Sc3Fe2Pd (P4/mmm)

This crystal was built from Sc3Co2Pd (P4/mmm) by replacing Co by Fe.

How was it computed?
The geometry is from r2SCAN (VASP, 500 eV cutoff) under symmetry constraints. Single-point runs followed with PBEsol+SOC (VASP). Values from PBEsol (VASP) and the machine-learned potential MACE-MPA-0 follow a separate relaxation.

Computing times, on virtual CPUs of a shared Intel Xeon server
Method | k-points | One run
r2SCAN (VASP) | 11×11×4 | not given
PBEsol (VASP) | 11×11×4 | not given
PBEsol+SOC (VASP) | 11×11×4 | not given
MACE-MPA-0 | n/a | under 1 s on 1 CPU
PBEsol+DMFT (w2dynamics) | 12×12×4 | 9 min on 8 CPUs
One run is the wall time to compute the 6-atom cell from scratch, at fixed geometry with those k-points, plus any analysis of its bands, orbitals and charges, which differs between methods. DMFT's k-points and times are for primitive cells, which can have fewer atoms, and one run covers its bands and all the iterations of its loop.

r2SCAN tends to overstate a metal's moments. The density of states is a broadened average over interpolated bands, and can be 20% or more from the value at the Fermi level itself. The spins were started parallel, and another order may lie lower.

Where are the atoms?
The crystal is tetragonal (P4/mmm). Its primitive cell in extended XYZ format, in Å:
6
Lattice="3.3397 0 0 0 3.3397 0 0 0 9.2624" pbc="T T T"
Sc 0 0 0
Sc 0 0 3.005
Sc 0 0 6.258
Fe 1.67 1.67 1.329
Fe 1.67 1.67 7.933
Pd 1.67 1.67 4.631

What does the calculation predict?
Property | r2SCAN | PBEsol | PBEsol+SOC | MACE-MPA-0
Formation energy (eV/atom) | −0.294 | −0.373 | n/a | −0.357
Spin moment per atom (μB) | 0.52 | 0.05 | 0.46 | n/a
Volume per atom (Å³) | 17.22 | 15.38 | n/a | 16.27
Bulk modulus (GPa) | n/a | n/a | n/a | 108
Density of states at E_F (states/eV per atom) | 0.64 | 0.98 | 0.94 | n/a

It has no band gap in r2SCAN, and the states at the Fermi level are mainly Fe d and Sc d. GAM in the program VASP disagrees on the density of states at E_F, giving 1.29 states/eV per atom. Dynamical mean-field theory (PBEsol+DMFT in w2dynamics; U = 6.6 eV and J = 0.82 eV on Fe d; U = 5.1 eV and J = 0.7 eV on Pd d) describes the paramagnet at 600 K. Such results depend on U and J. The paramagnet is a metal whose quasiparticles are damped, so its mass enhancement is rough. It has a mass enhancement of 2.2 and unscreened d moments of up to 1.1 μB.

What is known of its stability?
At 0 K, MACE-MPA-0 finds no imaginary vibration in a supercell of 24 atoms.